Computed properties of Mg2CdWTe6 (Fm-3m)

This crystal was built from Sr2CdWO6 (I4/m) by relaxing it anew from a structure of space group Pmm2, then replacing Sr by Mg, then replacing O by Te, then relaxing it anew from a structure of space group Fm-3m.

Structure relaxed by PBEsol in a DFT program. Relaxed separately: the machine-learned potential PET-OMAD-S.

Computing times, on virtual CPUs of a shared Intel Xeon (Granite Rapids) server
Method | k-points | One run
PBEsol | 5×5×5 | 45 s on 1 CPU
PET-OMAD-S | n/a | under 1 s on 1 CPU
One run is the wall time to compute the 10-atom cell from scratch, at fixed geometry with those k-points, plus any analysis of its bands, orbitals and charges, which differs between methods.

A machine-learned potential finds that this structure, once disturbed, distorts and gains at least 559 meV per atom. The density of states is a broadened average over interpolated bands, and can be 20% or more from the value at the Fermi level itself.

The crystal is cubic (Fm-3m). Its primitive cell in extended XYZ format, in Å:
10
Lattice="0 5.4354 5.4354 5.4354 0 5.4354 5.4354 5.4354 0" pbc="T T T"
Te 5.435 8.224 5.435
Te 5.435 5.435 2.647
Te 5.435 5.435 8.224
Te 2.647 5.435 5.435
Te 5.435 2.647 5.435
Te 8.224 5.435 5.435
Mg 2.718 2.718 2.718
Mg 8.153 8.153 8.153
Cd 5.435 5.435 5.435
W 0 0 0

Property | PBEsol | PET-OMAD-S
Formation energy (eV/atom) | 0.398 | 0.406
Volume per atom (Å³) | 32.12 | 32.40
Density of states at E_F (states/eV per atom) | 0.99 | n/a

It has no band gap in PBEsol, and the states at the Fermi level are mainly Te p.

At 0 K, PET-OMAD-S finds it unstable, with imaginary vibration at the zone centre (down to 119i cm⁻¹). In PBEsol another structure, of space group Pmmn, lies 479 meV/atom lower.